Relaxed structures: TaPd2

In TaPd2, one Ta atom in 9 was replaced by Ag, Cd or Pb. All runs used one cell of 27 atoms, in which the atoms and the lattice relaxed.

Ag substituting for Ta in TaPd2 (Immm), 1 in 9, relaxed in r2SCAN:
{"group": "Immm", "cell": {"a": 8.468, "b": 8.694, "c": 11.405}, "sites": [["Ag", "2a", 0, 0, 0], ["Pd", "4e", 0.1611, 0.5, 0.5], ["Pd", "8m", 0.1623, 0.5, 0.1613], ["Pd", "8n", 0.1648, 0.1695, 0.5], ["Pd", "16o", 0.1657, 0.1673, 0.1695], ["Ta", "4g", 0, 0.3245, 0], ["Ta", "4i", 0, 0, 0.3362], ["Ta", "8l", 0, 0.3345, 0.3316]]}

Ag substituting for Ta in TaPd2 (Immm), 1 in 9, relaxed in PBEsol:
{"group": "Immm", "cell": {"a": 8.394, "b": 8.582, "c": 11.442}, "sites": [["Ag", "2a", 0, 0, 0], ["Pd", "4e", 0.1612, 0.5, 0.5], ["Pd", "8m", 0.1628, 0.5, 0.1616], ["Pd", "8n", 0.165, 0.1691, 0.5], ["Pd", "16o", 0.1663, 0.1671, 0.169], ["Ta", "4g", 0, 0.3244, 0], ["Ta", "4i", 0, 0, 0.3356], ["Ta", "8l", 0, 0.3341, 0.3316]]}

Ag substituting for Ta in TaPd2 (Immm), 1 in 9, relaxed in HSE06:
{"group": "Immm", "cell": {"a": 8.476, "b": 8.828, "c": 11.21}, "sites": [["Ag", "2a", 0, 0, 0], ["Pd", "4e", 0.1606, 0.5, 0.5], ["Pd", "8m", 0.1613, 0.5, 0.1595], ["Pd", "8n", 0.1636, 0.1709, 0.5], ["Pd", "16o", 0.1651, 0.1671, 0.1708], ["Ta", "4g", 0, 0.3225, 0], ["Ta", "4i", 0, 0, 0.3377], ["Ta", "8l", 0, 0.336, 0.3309]]}

Cd substituting for Ta in TaPd2 (Immm), 1 in 9, relaxed in r2SCAN:
{"group": "Immm", "cell": {"a": 8.484, "b": 8.809, "c": 11.306}, "sites": [["Cd", "2a", 0, 0, 0], ["Pd", "4e", 0.1599, 0.5, 0.5], ["Pd", "8m", 0.1628, 0.5, 0.1641], ["Pd", "8n", 0.1645, 0.1675, 0.5], ["Pd", "16o", 0.1656, 0.1696, 0.169], ["Ta", "4g", 0, 0.3298, 0], ["Ta", "4i", 0, 0, 0.334], ["Ta", "8l", 0, 0.3333, 0.3329]]}

Cd substituting for Ta in TaPd2 (Immm), 1 in 9, relaxed in PBEsol:
{"group": "Immm", "cell": {"a": 8.409, "b": 8.641, "c": 11.406}, "sites": [["Cd", "2a", 0, 0, 0], ["Pd", "4e", 0.1602, 0.5, 0.5], ["Pd", "8m", 0.1634, 0.5, 0.1639], ["Pd", "8n", 0.1651, 0.1676, 0.5], ["Pd", "16o", 0.1663, 0.1688, 0.1687], ["Ta", "4g", 0, 0.3299, 0], ["Ta", "4i", 0, 0, 0.334], ["Ta", "8l", 0, 0.3334, 0.3327]]}

Pb substituting for Ta in TaPd2 (Immm), 1 in 9, relaxed in r2SCAN:
{"group": "Immm", "cell": {"a": 8.491, "b": 8.921, "c": 11.269}, "sites": [["Pb", "2a", 0, 0, 0], ["Pd", "4e", 0.1585, 0.5, 0.5], ["Pd", "8m", 0.1626, 0.5, 0.1655], ["Pd", "8n", 0.1642, 0.1658, 0.5], ["Pd", "16o", 0.1666, 0.1725, 0.1697], ["Ta", "4g", 0, 0.3337, 0], ["Ta", "4i", 0, 0, 0.3333], ["Ta", "8l", 0, 0.3324, 0.3334]]}

Pb substituting for Ta in TaPd2 (Immm), 1 in 9, relaxed in PBEsol:
{"group": "Immm", "cell": {"a": 8.422, "b": 8.718, "c": 11.4}, "sites": [["Pb", "2a", 0, 0, 0], ["Pd", "4e", 0.1589, 0.5, 0.5], ["Pd", "8m", 0.1633, 0.5, 0.1651], ["Pd", "8n", 0.1649, 0.1664, 0.5], ["Pd", "16o", 0.1674, 0.1716, 0.1694], ["Ta", "4g", 0, 0.3345, 0], ["Ta", "4i", 0, 0, 0.3337], ["Ta", "8l", 0, 0.3327, 0.3335]]}
